Crystal record: HfAu2Sn (Fm-3m)

This crystal was built from HfNi2Sn (Fm-3m) by replacing Ni by Au.

How was it computed?
VASP relaxed the cell in r2SCAN, with PBE PAW potentials (Sn_d, Hf_pv, Au), a 450 eV cutoff, Gaussian smearing of 0.1 eV. A copy was also relaxed with PBEsol (VASP), the machine-learned potential MACE-MPA-0 and MS2 (GPAW).

Computing times, on virtual CPUs of a shared Intel Xeon server
Method | k-points | One run
r2SCAN (VASP) | 11×11×11 | not given
r2SCAN (GPAW) | 11×11×11 | 3.2 min on 2 CPUs
PBEsol (VASP) | 11×11×11 | not given
MS2 (GPAW) | 11×11×11 | 1.9 min on 4 CPUs
HSEsol (VASP) | 6×6×6 | not given
MACE-MPA-0 | n/a | under 1 s on 1 CPU
One run is the wall time to compute the 4-atom cell from scratch, at fixed geometry with those k-points, plus any analysis of its bands, orbitals and charges, which differs between methods.

Where are the atoms?
The crystal is cubic (Fm-3m). Its primitive cell in JSON:
{"lattice_angstrom": [[0.0, 3.4004, 3.4004], [3.4004, 0.0, 3.4004], [3.4004, 3.4004, 0.0]], "species": ["Au", "Au", "Sn", "Hf"], "fractional": [[0.25, 0.25, 0.25], [0.75, 0.75, 0.75], [0.0, 0.0, 0.0], [0.5, 0.5, 0.5]]}

What does the calculation predict?
Property | Method and value
Formation energy (eV/atom) | r2SCAN gives −0.259, PBEsol gives −0.325, MACE-MPA-0 gives −0.266
Volume per atom (Å³) | r2SCAN gives 19.66, PBEsol gives 19.28, MACE-MPA-0 gives 20.42, MS2 gives 19.26
Highest TO phonon at Γ (cm⁻¹) | PBEsol gives 113, MACE-MPA-0 gives 108

It has no band gap in r2SCAN. All-electron PBEsol+SOC in the program Elk has no result, as it failed a test of convergence.

What is known of its stability?
At 0 K, PBEsol finds it unstable against strain, though LDA in the program GPAW finds no imaginary vibration at the zone centre.